Relaxed structures: YTaCu2Si4

Biaxial strain was applied to YTaCu2Si4 in the (110) plane. Positive strain is tensile. Indices refer to the conventional cell of the ordered crystal (P4mm). The atoms and the rest of the lattice relaxed, so that the only stress is the imposed one.

YTaCu2Si4 (P4mm), +0.8% biaxial strain in the (110) plane, relaxed in PBEsol (GPAW):
{"group": "Cmm2", "cell": {"a": 5.121, "b": 5.185, "c": 9.448}, "sites": [["Cu", "4c", 0.25, 0.25, 0.0153], ["Si", "2a", 0, 0, 0.8578], ["Si", "2b", 0, 0.5, 0.1837], ["Si", "4c", 0.25, 0.25, 0.4733], ["Ta", "2a", 0, 0, 0.2596], ["Y", "2b", 0, 0.5, 0.7217]]}

YTaCu2Si4 (P4mm), +1.6% biaxial strain in the (110) plane, relaxed in PBEsol (GPAW):
{"group": "Cmm2", "cell": {"a": 5.1, "b": 5.227, "c": 9.523}, "sites": [["Cu", "4c", 0.25, 0.25, 0.0159], ["Si", "2a", 0, 0, 0.8589], ["Si", "2b", 0, 0.5, 0.1834], ["Si", "4c", 0.25, 0.25, 0.4726], ["Ta", "2a", 0, 0, 0.2598], ["Y", "2b", 0, 0.5, 0.7209]]}

YTaCu2Si4 (P4mm), +2.4% biaxial strain in the (110) plane, relaxed in PBEsol (GPAW):
{"group": "Cmm2", "cell": {"a": 5.08, "b": 5.268, "c": 9.598}, "sites": [["Cu", "4c", 0.25, 0.25, 0.0165], ["Si", "2a", 0, 0, 0.8602], ["Si", "2b", 0, 0.5, 0.1831], ["Si", "4c", 0.25, 0.25, 0.4718], ["Ta", "2a", 0, 0, 0.2601], ["Y", "2b", 0, 0.5, 0.72]]}

YTaCu2Si4 (P4mm), +2.4% biaxial strain in the (110) plane, other dimensions held, relaxed in PBEsol (GPAW):
{"group": "Cmm2", "cell": {"a": 5.144, "b": 5.268, "c": 9.598}, "sites": [["Cu", "4c", 0.25, 0.25, 0.0166], ["Si", "2a", 0, 0, 0.8608], ["Si", "2b", 0, 0.5, 0.1829], ["Si", "4c", 0.25, 0.25, 0.4714], ["Ta", "2a", 0, 0, 0.2596], ["Y", "2b", 0, 0.5, 0.7206]]}
